Ca4Sn8Bi5Sb3 (Cm)

This crystal was built from CaSn2Bi2 (Cmcm) by replacing 37.5% of the Bi by Sb in an ordered pattern.

VASP relaxed the cell in PBEsol, with PBE PAW potentials (Ca_sv, Sn_d, Sb, Bi_d), a 450 eV cutoff, Gaussian smearing of 0.1 eV.

Computing times, on virtual CPUs of a shared Intel Xeon server
Method | k-points | One run
PBEsol (VASP) | 5×5×3 | 3.6 min on 8 CPUs
One run is the wall time to compute the 20-atom cell from scratch, at fixed geometry with those k-points, plus any analysis of its bands, orbitals and charges, which differs between methods.

In a related crystal, the density of states within 0.4 eV of E_F still moved on a denser k-mesh. The density of states is a broadened average over interpolated bands, and can be 20% or more from the value at the Fermi level itself. The k-mesh alone can make changes of about 3% in the density of states, so its trend here is hardly resolved.

data_Ca4Sn8Bi5Sb3
_symmetry_space_group_name_H-M 'Cm'
_symmetry_Int_Tables_number 8
_cell_length_a 9.513
_cell_length_b 9.093
_cell_length_c 13.134
_cell_angle_alpha 90
_cell_angle_beta 100.49
_cell_angle_gamma 90
loop_
_atom_site_label
_atom_site_fract_x
_atom_site_fract_y
_atom_site_fract_z
Ca1 0.4513 0.2501 0.3057
Ca2 0.2981 0 0.6953
Ca3 0.7986 0 0.6948
Sn1 0.1498 0.248 0.0973
Sn2 0.6005 0 0.9009
Sn3 0.1002 0 0.8999
Sn4 0.3532 0.2501 0.9077
Sn5 0.3959 0 0.0909
Sn6 0.8984 0 0.0913
Sb1 0.0577 0.2504 0.7321
Sb2 0.1913 0 0.2666
Bi1 0.6929 0 0.2728
Bi2 0.2491 0.2495 0.497
Bi3 0.5006 0 0.504
Bi4 0.001 0 0.5038

Property | PBEsol
Formation energy (eV/atom) | −0.346
Volume per atom (Å³) | 27.93
Density of states within 0.4 eV of E_F (states/eV per atom) | 0.45

It has no band gap in PBEsol. The machine-learned potential PET-MAD-S 1.6 has no result, as it relaxes the crystal to another structure.